Relaxed structures: LaHg3Al

Biaxial strain was applied to LaHg3Al in the (001) plane. Positive strain is tensile. The atoms and the rest of the lattice relaxed, so that the only stress is the imposed one.

LaHg3Al (I4mm), relaxed in HSEsol (our DFT code):
{"group": "I4mm", "cell": {"a": 4.566, "c": 11.204}, "sites": [["Al", "2a", 0, 0, 0.3813], ["Hg", "2a", 0, 0, 0.6054], ["Hg", "4b", 0, 0.5, 0.2606], ["La", "2a", 0, 0, 0.9982]]}

LaHg3Al (I4mm), -1% biaxial strain in the (001) plane, relaxed in r2SCAN (our DFT code):
{"group": "I4mm", "cell": {"a": 4.586, "c": 11.375}, "sites": [["Al", "2a", 0, 0, 0.3809], ["Hg", "2a", 0, 0, 0.6035], ["Hg", "4b", 0, 0.5, 0.2611], ["La", "2a", 0, 0, 0.9996]]}

LaHg3Al (I4mm), -1% biaxial strain in the (001) plane, relaxed in PBEsol (our DFT code):
{"group": "I4mm", "cell": {"a": 4.53, "c": 11.312}, "sites": [["Al", "2a", 0, 0, 0.3822], ["Hg", "2a", 0, 0, 0.6041], ["Hg", "4b", 0, 0.5, 0.2606], ["La", "2a", 0, 0, 0.9987]]}

LaHg3Al (I4mm), -1% biaxial strain in the (001) plane, relaxed in r2SCAN+SOC (our DFT code):
{"group": "I4mm", "cell": {"a": 4.576, "c": 11.272}, "sites": [["Al", "2a", 0, 0, 0.38], ["Hg", "2a", 0, 0, 0.6035], ["Hg", "4b", 0, 0.5, 0.2612], ["La", "2a", 0, 0, 0.0003]]}

LaHg3Al (I4mm), -1% biaxial strain in the (001) plane, relaxed in HSEsol (our DFT code):
{"group": "I4mm", "cell": {"a": 4.521, "c": 11.312}, "sites": [["Al", "2a", 0, 0, 0.3826], ["Hg", "2a", 0, 0, 0.6047], ["Hg", "4b", 0, 0.5, 0.2605], ["La", "2a", 0, 0, 0.9978]]}

LaHg3Al (I4mm), -1% biaxial strain in the (001) plane, relaxed in HSE06 (our DFT code):
{"group": "I4mm", "cell": {"a": 4.573, "c": 11.441}, "sites": [["Al", "2a", 0, 0, 0.3825], ["Hg", "2a", 0, 0, 0.6042], ["Hg", "4b", 0, 0.5, 0.2611], ["La", "2a", 0, 0, 0.9973]]}

LaHg3Al (I4mm), -1% biaxial strain in the (001) plane, relaxed in LDA (CP2K):
{"group": "I4mm", "cell": {"a": 4.495, "c": 11.216}, "sites": [["Al", "2a", 0, 0, 0.3818], ["Hg", "2a", 0, 0, 0.6036], ["Hg", "4b", 0, 0.5, 0.2608], ["La", "2a", 0, 0, 0.9993]]}

LaHg3Al (I4mm), -0.5% biaxial strain in the (001) plane, relaxed in r2SCAN (our DFT code):
{"group": "I4mm", "cell": {"a": 4.609, "c": 11.311}, "sites": [["Al", "2a", 0, 0, 0.3801], ["Hg", "2a", 0, 0, 0.6039], ["Hg", "4b", 0, 0.5, 0.2611], ["La", "2a", 0, 0, 0.9999]]}

LaHg3Al (I4mm), -0.5% biaxial strain in the (001) plane, relaxed in PBEsol (our DFT code):
{"group": "I4mm", "cell": {"a": 4.553, "c": 11.247}, "sites": [["Al", "2a", 0, 0, 0.3815], ["Hg", "2a", 0, 0, 0.6045], ["Hg", "4b", 0, 0.5, 0.2606], ["La", "2a", 0, 0, 0.9989]]}

LaHg3Al (I4mm), -0.5% biaxial strain in the (001) plane, relaxed in r2SCAN+SOC (our DFT code):
{"group": "I4mm", "cell": {"a": 4.6, "c": 11.206}, "sites": [["Al", "2a", 0, 0, 0.3792], ["Hg", "2a", 0, 0, 0.6039], ["Hg", "4b", 0, 0.5, 0.2613], ["La", "2a", 0, 0, 0.0005]]}

LaHg3Al (I4mm), -0.5% biaxial strain in the (001) plane, relaxed in HSEsol (our DFT code):
{"group": "I4mm", "cell": {"a": 4.544, "c": 11.252}, "sites": [["Al", "2a", 0, 0, 0.3819], ["Hg", "2a", 0, 0, 0.6051], ["Hg", "4b", 0, 0.5, 0.2606], ["La", "2a", 0, 0, 0.998]]}

LaHg3Al (I4mm), -0.5% biaxial strain in the (001) plane, relaxed in HSE06 (our DFT code):
{"group": "I4mm", "cell": {"a": 4.597, "c": 11.383}, "sites": [["Al", "2a", 0, 0, 0.3818], ["Hg", "2a", 0, 0, 0.6046], ["Hg", "4b", 0, 0.5, 0.2611], ["La", "2a", 0, 0, 0.9976]]}

LaHg3Al (I4mm), -0.5% biaxial strain in the (001) plane, relaxed in LDA (CP2K):
{"group": "I4mm", "cell": {"a": 4.517, "c": 11.15}, "sites": [["Al", "2a", 0, 0, 0.381], ["Hg", "2a", 0, 0, 0.6041], ["Hg", "4b", 0, 0.5, 0.2608], ["La", "2a", 0, 0, 0.9995]]}

LaHg3Al (I4mm), +0.5% biaxial strain in the (001) plane, relaxed in r2SCAN (our DFT code):
{"group": "I4mm", "cell": {"a": 4.655, "c": 11.19}, "sites": [["Al", "2a", 0, 0, 0.3785], ["Hg", "2a", 0, 0, 0.6046], ["Hg", "4b", 0, 0.5, 0.2612], ["La", "2a", 0, 0, 0.0006]]}

LaHg3Al (I4mm), +0.5% biaxial strain in the (001) plane, relaxed in PBEsol (our DFT code):
{"group": "I4mm", "cell": {"a": 4.598, "c": 11.115}, "sites": [["Al", "2a", 0, 0, 0.3799], ["Hg", "2a", 0, 0, 0.6054], ["Hg", "4b", 0, 0.5, 0.2608], ["La", "2a", 0, 0, 0.9994]]}

LaHg3Al (I4mm), +0.5% biaxial strain in the (001) plane, relaxed in r2SCAN+SOC (our DFT code):
{"group": "I4mm", "cell": {"a": 4.646, "c": 11.087}, "sites": [["Al", "2a", 0, 0, 0.3776], ["Hg", "2a", 0, 0, 0.6047], ["Hg", "4b", 0, 0.5, 0.2614], ["La", "2a", 0, 0, 0.0011]]}

LaHg3Al (I4mm), +0.5% biaxial strain in the (001) plane, relaxed in HSEsol (our DFT code):
{"group": "I4mm", "cell": {"a": 4.59, "c": 11.145}, "sites": [["Al", "2a", 0, 0, 0.3805], ["Hg", "2a", 0, 0, 0.6058], ["Hg", "4b", 0, 0.5, 0.2607], ["La", "2a", 0, 0, 0.9985]]}

LaHg3Al (I4mm), +0.5% biaxial strain in the (001) plane, relaxed in HSE06 (our DFT code):
{"group": "I4mm", "cell": {"a": 4.643, "c": 11.279}, "sites": [["Al", "2a", 0, 0, 0.3804], ["Hg", "2a", 0, 0, 0.6052], ["Hg", "4b", 0, 0.5, 0.2613], ["La", "2a", 0, 0, 0.9981]]}

LaHg3Al (I4mm), +0.5% biaxial strain in the (001) plane, relaxed in LDA (CP2K):
{"group": "I4mm", "cell": {"a": 4.563, "c": 11.019}, "sites": [["Al", "2a", 0, 0, 0.3794], ["Hg", "2a", 0, 0, 0.605], ["Hg", "4b", 0, 0.5, 0.2609], ["La", "2a", 0, 0, 0]]}

LaHg3Al (I4mm), +1% biaxial strain in the (001) plane, relaxed in r2SCAN (our DFT code):
{"group": "I4mm", "cell": {"a": 4.678, "c": 11.13}, "sites": [["Al", "2a", 0, 0, 0.3777], ["Hg", "2a", 0, 0, 0.605], ["Hg", "4b", 0, 0.5, 0.2613], ["La", "2a", 0, 0, 0.0009]]}

LaHg3Al (I4mm), +1% biaxial strain in the (001) plane, relaxed in PBEsol (our DFT code):
{"group": "I4mm", "cell": {"a": 4.621, "c": 11.053}, "sites": [["Al", "2a", 0, 0, 0.3791], ["Hg", "2a", 0, 0, 0.6058], ["Hg", "4b", 0, 0.5, 0.2608], ["La", "2a", 0, 0, 0.9997]]}

LaHg3Al (I4mm), +1% biaxial strain in the (001) plane, relaxed in r2SCAN+SOC (our DFT code):
{"group": "I4mm", "cell": {"a": 4.669, "c": 11.028}, "sites": [["Al", "2a", 0, 0, 0.3769], ["Hg", "2a", 0, 0, 0.6051], ["Hg", "4b", 0, 0.5, 0.2615], ["La", "2a", 0, 0, 0.0013]]}

LaHg3Al (I4mm), +1% biaxial strain in the (001) plane, relaxed in HSEsol (our DFT code):
{"group": "I4mm", "cell": {"a": 4.613, "c": 11.081}, "sites": [["Al", "2a", 0, 0, 0.3797], ["Hg", "2a", 0, 0, 0.6063], ["Hg", "4b", 0, 0.5, 0.2608], ["La", "2a", 0, 0, 0.9986]]}

LaHg3Al (I4mm), +1% biaxial strain in the (001) plane, relaxed in HSE06 (our DFT code):
{"group": "I4mm", "cell": {"a": 4.666, "c": 11.221}, "sites": [["Al", "2a", 0, 0, 0.3796], ["Hg", "2a", 0, 0, 0.6055], ["Hg", "4b", 0, 0.5, 0.2613], ["La", "2a", 0, 0, 0.9984]]}

LaHg3Al (I4mm), +1% biaxial strain in the (001) plane, relaxed in LDA (CP2K):
{"group": "I4mm", "cell": {"a": 4.586, "c": 10.957}, "sites": [["Al", "2a", 0, 0, 0.3786], ["Hg", "2a", 0, 0, 0.6054], ["Hg", "4b", 0, 0.5, 0.2609], ["La", "2a", 0, 0, 0.0003]]}

LaHg3Al (I4mm), +1% biaxial strain in the (001) plane, other dimensions held, relaxed in r2SCAN (our DFT code):
{"group": "I4mm", "cell": {"a": 4.678, "c": 11.249}, "sites": [["Al", "2a", 0, 0, 0.3785], ["Hg", "2a", 0, 0, 0.6046], ["Hg", "4b", 0, 0.5, 0.2613], ["La", "2a", 0, 0, 0.0005]]}

LaHg3Al (I4mm), +1% biaxial strain in the (001) plane, other dimensions held, relaxed in PBEsol (our DFT code):
{"group": "I4mm", "cell": {"a": 4.621, "c": 11.18}, "sites": [["Al", "2a", 0, 0, 0.3799], ["Hg", "2a", 0, 0, 0.6054], ["Hg", "4b", 0, 0.5, 0.2608], ["La", "2a", 0, 0, 0.9992]]}

LaHg3Al (I4mm), +1% biaxial strain in the (001) plane, other dimensions held, relaxed in r2SCAN+SOC (our DFT code):
{"group": "I4mm", "cell": {"a": 4.669, "c": 11.145}, "sites": [["Al", "2a", 0, 0, 0.3776], ["Hg", "2a", 0, 0, 0.6047], ["Hg", "4b", 0, 0.5, 0.2615], ["La", "2a", 0, 0, 0.001]]}

LaHg3Al (I4mm), +1% biaxial strain in the (001) plane, other dimensions held, relaxed in HSEsol (our DFT code):
{"group": "I4mm", "cell": {"a": 4.613, "c": 11.201}, "sites": [["Al", "2a", 0, 0, 0.3805], ["Hg", "2a", 0, 0, 0.6059], ["Hg", "4b", 0, 0.5, 0.2608], ["La", "2a", 0, 0, 0.9982]]}

LaHg3Al (I4mm), +1% biaxial strain in the (001) plane, other dimensions held, relaxed in HSE06 (our DFT code):
{"group": "I4mm", "cell": {"a": 4.666, "c": 11.33}, "sites": [["Al", "2a", 0, 0, 0.3803], ["Hg", "2a", 0, 0, 0.6052], ["Hg", "4b", 0, 0.5, 0.2614], ["La", "2a", 0, 0, 0.9979]]}

LaHg3Al (I4mm), +1% biaxial strain in the (001) plane, other dimensions held, relaxed in LDA (CP2K):
{"group": "I4mm", "cell": {"a": 4.586, "c": 11.084}, "sites": [["Al", "2a", 0, 0, 0.3794], ["Hg", "2a", 0, 0, 0.6051], ["Hg", "4b", 0, 0.5, 0.2609], ["La", "2a", 0, 0, 0.9999]]}
